Relaxed structures: Sr2CN2Cl2

Films of Sr2CN2Cl2 with (100) faces were cut to different thicknesses. Each has the bulk's composition, and bare surfaces. The in-plane lattice was held at the bulk's, and all atoms relaxed.

Sr2CN2Cl2 (C2/m), relaxed in PBEsol (Quantum ESPRESSO):
{"group": "C2/m", "cell": {"a": 9.589, "b": 4.224, "c": 7.18, "beta": 98.21}, "sites": [["C", "2c", 0, 0, 0.5], ["Cl", "4i", 0.1295, 0.5, 0.8508], ["N", "4i", 0.1164, 0, 0.4449], ["Sr", "4i", 0.1824, 0.5, 0.2705]]}

The (100) surface of Sr2CN2Cl2 (C2/m), 4.8 Å film, relaxed in PBEsol (Quantum ESPRESSO):
7
Lattice="4.2245 0 0 0 7.1797 0 0 0 16.4659" pbc="T T F"
Cl 0 0.383 6.624
Sr 0 4.864 7.11
N 2.112 3.699 7.286
C 2.112 2.905 8.233
N 2.112 2.111 9.179
Sr 0 0.946 9.356
Cl 0 5.427 9.842

The (100) surface of Sr2CN2Cl2 (C2/m), 9.5 Å film, relaxed in PBEsol (Quantum ESPRESSO):
14
Lattice="4.2245 0 0 0 7.1797 0 0 0 21.2191" pbc="T T F"
Cl 0 0.479 6.914
Sr 0 4.927 6.917
N 2.112 3.766 7.202
C 2.112 3.087 8.235
N 2.112 2.441 9.29
Cl 0 5.234 9.677
Sr 0 1.074 9.789
Sr 2.112 4.051 11.43
Cl 2.112 7.071 11.542
N 0 2.685 11.93
C 0 2.039 12.984
N 0 1.359 14.017
Sr 2.112 0.199 14.302
Cl 2.112 4.646 14.305

The (100) surface of Sr2CN2Cl2 (C2/m), 14.3 Å film, relaxed in PBEsol (Quantum ESPRESSO):
21
Lattice="4.2245 0 0 0 7.1797 0 0 0 25.9722" pbc="T T F"
Cl 0 0.494 6.941
Sr 0 4.944 6.903
N 2.112 3.78 7.202
C 2.112 3.092 8.23
N 2.112 2.443 9.283
Cl 0 5.296 9.659
Sr 0 1.076 9.853
Sr 2.112 4.106 11.341
Cl 2.112 7.106 11.712
N 0 2.758 11.874
C 0 2.22 12.986
N 0 1.683 14.099
Cl 2.112 4.515 14.26
Sr 2.112 0.335 14.632
Sr 0 3.365 16.119
Cl 0 6.324 16.314
N 2.112 1.998 16.69
C 2.112 1.349 17.743
N 2.112 0.66 18.77
Cl 0 3.946 19.032
Sr 0 6.677 19.07
